Relaxed structures: Hf2ZrTiO8

In Hf2ZrTiO8, every Ti atom was replaced by Si or Nb. Each began in the structure of Hf2ZrTiO8, and the atoms and the lattice relaxed within its symmetry.

Hf2ZrTiO8 (P-4m2), unstable to distortion according to a learned potential, relaxed in PBEsol (VASP):
{"group": "P-4m2", "cell": {"a": 3.52, "c": 10.265}, "sites": [["Hf", "2f", 0.5, 0.5, 0.2455], ["O", "2g", 0, 0.5, 0.089], ["O", "2g", 0, 0.5, 0.345], ["O", "2g", 0, 0.5, 0.6017], ["O", "2g", 0, 0.5, 0.8521], ["Ti", "1a", 0, 0, 0], ["Zr", "1d", 0, 0, 0.5]]}

Hf2ZrSiO8 (P-4m2), unstable to distortion according to a learned potential, relaxed in PBEsol (VASP):
{"group": "P-4m2", "cell": {"a": 3.461, "c": 10.462}, "sites": [["Hf", "2f", 0.5, 0.5, 0.2459], ["O", "2g", 0, 0.5, 0.0768], ["O", "2g", 0, 0.5, 0.3423], ["O", "2g", 0, 0.5, 0.5993], ["O", "2g", 0, 0.5, 0.848], ["Si", "1a", 0, 0, 0], ["Zr", "1d", 0, 0, 0.5]]}

Hf2ZrSiO8 (P-4m2), held on the lattice of Hf2ZrTiO8, relaxed in PBEsol (VASP):
{"group": "P-4m2", "cell": {"a": 3.52, "c": 10.265}, "sites": [["Hf", "2f", 0.5, 0.5, 0.2459], ["O", "2g", 0, 0.5, 0.0797], ["O", "2g", 0, 0.5, 0.3426], ["O", "2g", 0, 0.5, 0.5994], ["O", "2g", 0, 0.5, 0.8482], ["Si", "1a", 0, 0, 0], ["Zr", "1d", 0, 0, 0.5]]}
